Computed properties of NiCuGaAl (F-43m)

The starting structure is a calculated one from the Alexandria database (agm001340567).

Method
We optimised the atoms and lattice with plane-wave r2SCAN in our DFT code, keeping the symmetry. For comparison we relaxed it with PBEsol (our DFT code).

Computing times, on virtual CPUs of a shared AMD EPYC server
Method | k-points | One run
r2SCAN (our DFT code) | 12×12×12 | 36 s on 1 CPU
PBEsol (our DFT code) | 12×12×12 | 26 s on 1 CPU
r2SCAN+rVV10 (our DFT code) | 12×12×12 | 25 s on 1 CPU
HSE06 (our DFT code) | 10×10×10 | 46 s on 4 CPUs
HSE12s (our DFT code) | 10×10×10 | 42 s on 4 CPUs
RPA@r2SCAN (VASP) | n/a | not given
PBEsol+DMFT (w2dynamics) | 18×18×18 | not given
One run is the wall time to compute the 4-atom cell from scratch, at fixed geometry with those k-points, plus any analysis of its bands, orbitals and charges, which differs between methods. The RPA's time for a cell covers about twenty starts of its program, on the primitive cell and several k-meshes, which count as one run. DMFT's k-points and times are for primitive cells, which can have fewer atoms, and one run covers its bands and all the iterations of its loop.

The properties listed below are for a state with no moment on Ni. The plasma energy is the unscreened one, from the bands' slopes on the Fermi surface, which was sampled on a fine grid of its own, and not on the k-mesh. It is not the plasmon's energy, which is shifted by transitions between bands. Among metals that have been measured, Drude fits to optical data mostly come within 10% of such values for simple and noble metals. They are up to about 40% lower for transition metals and their compounds, and lower still for strongly correlated ones. The resistivity is only the part that phonons cause in a perfect, ordered crystal, by the Boltzmann equation with harmonic phonons and no thermal expansion. In tests, half of 74 compounds measured 1.1 to 2 times r2SCAN's value, or 1.2 to 2.1 times PBEsol's, in part from their defects. A quarter measured more, carbides often several times as much, and a few about a third less than was computed.

Structure
The crystal is cubic, F-43m (No. 216), with a = 5.819 Å. Its sites are Al 4d (1/4, 1/4, 3/4); Ni 4a (0, 0, 0); Cu 4b (0, 0, 1/2); Ga 4c (1/4, 1/4, 1/4).

Properties
Formation energy (eV/atom): r2SCAN gives −0.325, PBEsol gives −0.343
Volume per atom (Å³): r2SCAN gives 12.32, PBEsol gives 12.27
Resistivity from phonons at 300 K (mean over directions), in μΩ cm: r2SCAN gives 6.9, PBEsol gives 7.6
Drude plasma energy (mean over directions), in eV: r2SCAN gives 7.48, PBEsol gives 7.40

It has no band gap in r2SCAN. It has none in HSE06 or HSE12s either. Dynamical mean-field theory (PBEsol+DMFT in w2dynamics; U = 8.5 eV and J = 0.93 eV on Ni d) describes the paramagnet at 600 K. Such results depend on U and J. The paramagnet is a Fermi liquid. It has a mass enhancement of 1.1 and no large unscreened d moment.

Stability
At 0 K, r2SCAN finds no imaginary vibration in a supercell of 256 atoms, though the machine-learned potential SevenNet-l3i5 finds almost no stiffness against one strain. The RPA's numerical error is about 5 meV per atom in a crystal with a clear gap and 15 in one without, or at times three times that, so it doesn't resolve smaller differences. Its formation energies count from magnetic elements whose own energies can be 0.1 to 0.2 eV per atom off. In RPA@r2SCAN (VASP), at the r2SCAN geometry, this crystal's formation energy from the elements is −0.316 eV/atom.